NaTlV2O6 (C2/c)

The starting structure is that of NaLiV2O6 (C2/c), with Li replaced by Tl.

Method
VASP relaxed the atoms and the lattice in PBE+U, with PBE PAW potentials (O, Na_pv, V_pv, Tl_d), a 520 eV cutoff, Gaussian smearing of 0.05 eV, U = 3.25 eV on V d and 3×3×4 k-points along the computed cell's own vectors. r2SCAN was run once at that geometry, with no U, from the same starting spins. The spins are collinear and spin–orbit coupling is left out, so no moment has an orbital part. An atom's moment is the part within a sphere round it, so the atoms' moments needn't add up to the cell's.

Computing times, on virtual CPUs of a shared Intel Xeon server
Method | k-points | Work | Runs | Total CPU time
PBE+U (VASP) | 3×3×4 | 1 cell of 20 atoms, relaxed | 4 | 1.9 h
r2SCAN (VASP) | 3×3×4 | 1 cell of 20 atoms, fixed geometry | 1 | 55 min
A total includes any relaxation, mostly from another method's geometry, and further runs for band edges, spin states, other properties or references, whose cells and meshes can differ.

The PBE+U formation energy is against the pure elements, each relaxed by the same method but with no U on V. It includes the fitted corrections of Wang et al. (2021) that the Materials Project uses: −0.687 eV for each O and −1.700 eV for each V. In a test on known compounds, such values lay typically 0.05 eV per atom from measured enthalpies, and over 0.18 in one case of ten. It doesn't show whether the crystal is stable against other compounds.

Structure
The crystal is monoclinic, C2/c (No. 15), with a = 10.962 Å, b = 10.422 Å, c = 6.004 Å, β = 105.0°. These and the sites are of the conventional cell, and the computed one has 20 atoms.

Element | Site | Position | Spin moment in PBE+U (μB) | Spin moment in r2SCAN (μB)
O | 8f | 0.1237, 0.0850, 0.6462 | 0.00 | 0.00
O | 8f | 0.1569, 0.2698, 0.2227 | 0.00 | 0.00
O | 8f | 0.1613, 0.5117, 0.0164 | 0.00 | 0.00
Na | 4e | 0, 0.0973, 1/4 | 0.00 | 0.00
V | 8f | 0.2166, 0.4175, 0.2806 | 0.00 | 0.00
Tl | 4e | 0, 0.7077, 1/4 | 0.00 | 0.00

Results
Net spin moment of the 20-atom cell: PBE+U gives 0.00 μB, r2SCAN gives 0.00 μB
Formation energy: PBE+U gives −2.212 eV/atom
Volume: PBE+U gives 16.57 Å³ per atom

In PBE+U the state given has no atom with a moment of 0.1 μB or more, and a gap at the computed k-points. Its spins started with sizes of 3 μB on V. The crystal was first relaxed from a start with parallel spins, and two other patterns of signs were then tried at that geometry. Both ended with much the same moments as the first. An order that wasn't tried may lie lower. The relaxation kept the symmetry of the atoms and their starting spins. Any distortions of under 0.02 Å were then averaged out.